Relaxed structures: Ga3Al3As5Sb

One point defect at a time was put into Ga3Al3As5Sb: Ga-on-Al antisite (site 1 of 3); Ga vacancy (site 3 of 3); Al interstitial. The perfect cell has 36 atoms. Its lattice was held, and the atoms relaxed.

A neutral Ga-on-Al antisite (site 1 of 3) in Ga3Al3As5Sb (P3m1), 36-atom cell, relaxed in PBE (GPAW):
{"group": "P31m", "cell": {"a": 7.124, "c": 20.345}, "sites": [["Al", "1a", 0, 0, 0.6761], ["Al", "2b", "1/3", "2/3", 0.3282], ["Al", "2b", "1/3", "2/3", 0.6763], ["Al", "3c", 0, 0.3332, 0.8379], ["As", "1a", 0, 0, 0.1248], ["As", "1a", 0, 0, 0.452], ["As", "1a", 0, 0, 0.7983], ["As", "2b", "1/3", "2/3", 0.1246], ["As", "2b", "1/3", "2/3", 0.4511], ["As", "2b", "1/3", "2/3", 0.7985], ["As", "3c", 0, 0.3332, 0.9605], ["As", "3c", 0, 0.3346, 0.2886], ["Ga", "1a", 0, 0, 0.0016], ["Ga", "1a", 0, 0, 0.3286], ["Ga", "2b", "1/3", "2/3", 0.0014], ["Ga", "3c", 0, 0.3334, 0.1652], ["Ga", "3c", 0, 0.3339, 0.4917], ["Sb", "3c", 0, 0.3335, 0.6236]]}

A neutral Ga vacancy (site 3 of 3) in Ga3Al3As5Sb (P3m1), 36-atom cell, relaxed in PBE (GPAW):
{"group": "P31m", "cell": {"a": 7.124, "c": 20.345}, "sites": [["Al", "1a", 0, 0, 0.3265], ["Al", "1a", 0, 0, 0.6783], ["Al", "2b", "1/3", "2/3", 0.3248], ["Al", "2b", "1/3", "2/3", 0.6802], ["Al", "3c", 0, 0.3312, 0.8437], ["As", "1a", 0, 0, 0.1115], ["As", "1a", 0, 0, 0.4507], ["As", "1a", 0, 0, 0.7997], ["As", "2b", "1/3", "2/3", 0.1236], ["As", "2b", "1/3", "2/3", 0.4494], ["As", "2b", "1/3", "2/3", 0.8022], ["As", "3c", 0, 0.3091, 0.9659], ["As", "3c", 0, 0.3316, 0.2867], ["Ga", "2b", "1/3", "2/3", 0.9996], ["Ga", "3c", 0, 0.3237, 0.1611], ["Ga", "3c", 0, 0.3342, 0.4909], ["Sb", "3c", 0, 0.3348, 0.6239]]}

A neutral Al interstitial in Ga3Al3As5Sb (P3m1), 36-atom cell, spin-polarized, relaxed in PBE (GPAW):
{"group": "P31m", "cell": {"a": 7.124, "c": 20.345}, "sites": [["Al", "1a", 0, 0, 0.3964], ["Al", "3c", 0, 0.335, 0.6811], ["Al", "3c", 0, 0.3418, 0.3279], ["Al", "3c", 0, 0.6666, 0.8414], ["As", "3c", 0, 0.3336, 0.8026], ["As", "3c", 0, 0.334, 0.126], ["As", "3c", 0, 0.3377, 0.4525], ["As", "3c", 0, 0.6665, 0.9632], ["As", "3c", 0, 0.6714, 0.289], ["Ga", "3c", 0, 0.3332, 0.0029], ["Ga", "3c", 0, 0.6675, 0.1647], ["Ga", "3c", 0, 0.6695, 0.4989], ["Sb", "3c", 0, 0.6688, 0.6295]]}
